Relaxed structures: Ir2Pt2GeSi3

In Ir2Pt2GeSi3, every Ir atom was replaced by Ni or Ru. Each began in the structure of Ir2Pt2GeSi3, and the atoms and the lattice relaxed within its symmetry.

Ir2Pt2GeSi3 (Pm), relaxed in PBE (VASP):
{"group": "Pm", "cell": {"a": 5.523, "b": 3.602, "c": 6.155, "beta": 90.19}, "sites": [["Ge", "1b", 0.8218, 0.5, 0.5759], ["Ir", "1b", 0.0047, 0.5, 0.2004], ["Ir", "1b", 0.5008, 0.5, 0.2889], ["Pt", "1a", 0.4855, 0, 0.6988], ["Pt", "1a", 0.995, 0, 0.8164], ["Si", "1a", 0.1896, 0, 0.4037], ["Si", "1a", 0.6843, 0, 0.0897], ["Si", "1b", 0.3183, 0.5, 0.9262]]}

Ni2Pt2GeSi3 (Pm), relaxed in PBE (VASP):
{"group": "Pm", "cell": {"a": 5.472, "b": 3.491, "c": 5.938, "beta": 90.36}, "sites": [["Ge", "1b", 0.825, 0.5, 0.5621], ["Ni", "1b", 0.0009, 0.5, 0.1966], ["Ni", "1b", 0.4916, 0.5, 0.2949], ["Pt", "1a", 0.0004, 0, 0.8326], ["Pt", "1a", 0.4901, 0, 0.687], ["Si", "1a", 0.1925, 0, 0.3895], ["Si", "1a", 0.6796, 0, 0.1011], ["Si", "1b", 0.3199, 0.5, 0.9362]]}

Ni2Pt2GeSi3 (Pm), held on the lattice of Ir2Pt2GeSi3, relaxed in PBE (VASP):
{"group": "Pm", "cell": {"a": 5.523, "b": 3.602, "c": 6.155, "beta": 90.19}, "sites": [["Ge", "1b", 0.8205, 0.5, 0.5654], ["Ni", "1b", 0.006, 0.5, 0.2031], ["Ni", "1b", 0.4957, 0.5, 0.2854], ["Pt", "1a", 0.484, 0, 0.6921], ["Pt", "1a", 0.9947, 0, 0.8336], ["Si", "1a", 0.2041, 0, 0.3871], ["Si", "1a", 0.683, 0, 0.1005], ["Si", "1b", 0.3122, 0.5, 0.9328]]}
